Ge2SnSiC6 (Cm)

This crystal was modelled from GeSiC3 (Imm2; itself made from C by substitution) by replacing 50% of the Si by Sn in an ordered pattern.

VASP relaxed the cell in r2SCAN, with PBE PAW potentials (C, Si, Ge_d, Sn_d), a 520 eV cutoff, Gaussian smearing of 0.1 eV.

Computing times, on virtual CPUs of a shared Intel Xeon server
Method | k-points | One run
r2SCAN (VASP) | 12×12×12 | not given
r2SCAN (GPAW) | 12×12×12 | 32 min on 8 CPUs
MVS (VASP) | 12×12×12 | not given
MS2 (VASP) | 12×12×12 | not given
One run is the wall time to compute the 10-atom cell from scratch, at fixed geometry with those k-points, plus any analysis of its bands, orbitals and charges, which differs between methods.

The formation energy's elemental references include diamond-cubic C. The density of states is a broadened average over interpolated bands, and can be 20% or more from the value at the Fermi level itself.

The crystal is monoclinic (Cm). Its primitive cell in POSCAR format:
Ge2SnSiC6
1.0
-2.8326 0 0
0 0.0685 -4.65
1.4163 -8.2988 -2.2073
C Sn Si Ge
6 1 1 2
Direct
0.1075 0.9447 0.215
0.622 0.1049 0.2441
0.7011 0.1884 0.4022
0.3165 0.6681 0.633
0.8773 0.1842 0.7546
0.3773 0.3712 0.7547
0.2007 0.5357 0.4013
0.8044 0.9291 0.6089
0.5005 0.428 0.001
0.9927 0.8958 0.9854

In r2SCAN it is unstable against its elements.

Property | r2SCAN
Formation energy (eV/atom) | 0.804
Volume per atom (Å³) | 10.97
Density of states within 0.4 eV of E_F (states/eV per atom) | 0.18

It has no band gap in r2SCAN. The tight-binding model GFN1-xTB has no result, as it relaxes the crystal to another structure. The machine-learned potential PET-MAD-S 1.6 has no result, as it relaxes the crystal to another structure.